Relaxed structures: InN

The outermost plane of In on both faces of a (110) film of InN was replaced by Al, Sc or Ga. The film has 10 atoms in its cell. They relaxed, at the in-plane lattice that an earlier step gave it.

A (110) film of InN, about 8 Å thick, relaxed in PBEsol (Quantum ESPRESSO):
10
Lattice="3.2902 0 0 0 4.6531 0 0 0 19.5626" pbc="T T F"
In 1.645 2.327 6.525
N 1.645 0 6.613
In 0 0 8.082
N 0 2.327 8.106
N 1.645 0 9.781
In 1.645 2.327 9.781
In 0 0 11.48
N 0 2.327 11.456
N 1.645 0 12.949
In 1.645 2.327 13.038

A (110) film of InN, about 8 Å thick, with Al for the outermost In, relaxed in PBEsol (Quantum ESPRESSO):
10
Lattice="3.2902 0 0 0 4.6531 0 0 0 19.5127" pbc="T T F"
N 1.645 0 6.599
Al 1.645 2.327 6.791
N 0 2.327 7.87
In 0 0 7.977
N 1.645 0 9.756
In 1.645 2.327 9.756
In 0 0 11.535
N 0 2.327 11.643
Al 1.645 2.327 12.721
N 1.645 0 12.914

A (110) film of InN, about 8 Å thick, with Sc for the outermost In, relaxed in PBEsol (Quantum ESPRESSO):
10
Lattice="3.2902 0 0 0 4.6531 0 0 0 19.5127" pbc="T T F"
N 1.645 0 6.532
Sc 1.645 2.327 6.733
In 0 0 7.986
N 0 2.327 8.043
N 1.645 0 9.756
In 1.645 2.327 9.756
In 0 0 11.527
N 0 2.327 11.47
Sc 1.645 2.327 12.779
N 1.645 0 12.98

A (110) film of InN, about 8 Å thick, with Ga for the outermost In, relaxed in PBEsol (Quantum ESPRESSO):
10
Lattice="3.2902 0 0 0 4.6531 0 0 0 19.5127" pbc="T T F"
N 1.645 0 6.627
Ga 1.645 2.327 6.717
In 0 0 8.015
N 0 2.327 7.972
N 1.645 0 9.756
In 1.645 2.327 9.756
In 0 0 11.498
N 0 2.327 11.541
Ga 1.645 2.327 12.796
N 1.645 0 12.886
